Relaxed structures: HfSnS4

In HfSnS4, every Hf atom was replaced by Ti or Zr. Each began in the structure of HfSnS4, and the atoms and the lattice relaxed within its symmetry.

TiSnS4 (P-3m1), held on the lattice of HfSnS4, relaxed in PBE+D3(BJ):
{"group": "P-3m1", "cell": {"a": 3.636, "c": 11.593}, "sites": [["S", "2d", "1/3", "2/3", 0.1135], ["S", "2d", "1/3", "2/3", 0.629], ["Sn", "1b", 0, 0, 0.5], ["Ti", "1a", 0, 0, 0]]}
